Computed properties of Mn3NiSb3As5 (Pm)

This crystal was built from Fe3NiSb8 (P2/m) by replacing 62.5% of the Sb by As in an ordered pattern, then replacing Fe by Mn.

Method
Our DFT code relaxed the cell in PBE, with our DFT code's soft PAW datasets, plane waves to 420 eV, Gaussian smearing of 0.1 eV. A copy was also relaxed with the machine-learned potential PET-OMat-S.

Computing times, on virtual CPUs of a shared Intel Xeon (Granite Rapids) server
Method | k-points | One run
PBE (our DFT code) | 6×11×3 | 2.9 min on 16 CPUs
r2SCAN (our DFT code) | 6×11×3 | 5.8 min on 8 CPUs
PET-OMat-S | n/a | under 1 s on 1 CPU
One run is the wall time to compute the 12-atom cell from scratch, at fixed geometry with those k-points, plus any analysis of its bands, orbitals and charges, which differs between methods.

The formation energy's elemental references include antiferromagnetic fcc Mn. Bulk Mn3NiSb3As5 was computed with parallel spins. At its relaxed geometry under PBE, one antiparallel start ends about 15 meV per magnetic atom lower, so the moment, gap and stability given are not the ground state's.

Structure
data_Mn3NiSb3As5
_symmetry_space_group_name_H-M 'Pm'
_symmetry_Int_Tables_number 6
_cell_length_a 5.554
_cell_length_b 3.059
_cell_length_c 12.612
_cell_angle_alpha 90
_cell_angle_beta 90.94
_cell_angle_gamma 90
loop_
_atom_site_label
_atom_site_fract_x
_atom_site_fract_y
_atom_site_fract_z
Mn1 0.5327 0.5 0.7494
Mn2 0.4759 0.5 0.2573
Mn3 0.0022 0 0.0016
Ni1 0.9795 0 0.4947
As1 0.6949 0.5 0.9332
As2 0.681 0.5 0.425
Sb1 0.3228 0.5 0.5661
As3 0.309 0.5 0.0718
Sb2 0.1973 0 0.819
As4 0.1807 0 0.3197
As5 0.8193 0 0.6791
Sb3 0.8047 0 0.183

Properties
Property | PBE | PET-OMat-S
Formation energy (eV/atom) | −0.105 | −0.121
Spin moment per atom (μB) | 0.19 | n/a
Volume per atom (Å³) | 17.85 | 17.79
Bulk modulus (GPa) | n/a | 117

It has no band gap in PBE, and the states at the Fermi level are mainly Mn d. r2SCAN in our DFT code disagrees on the spin moment per atom, giving 0.50 μB. Local-orbital PBEsol in the program CP2K has no result, as it didn't converge within the allowed steps.

Stability
At 0 K, PET-OMat-S finds no imaginary vibration in a supercell of 24 atoms.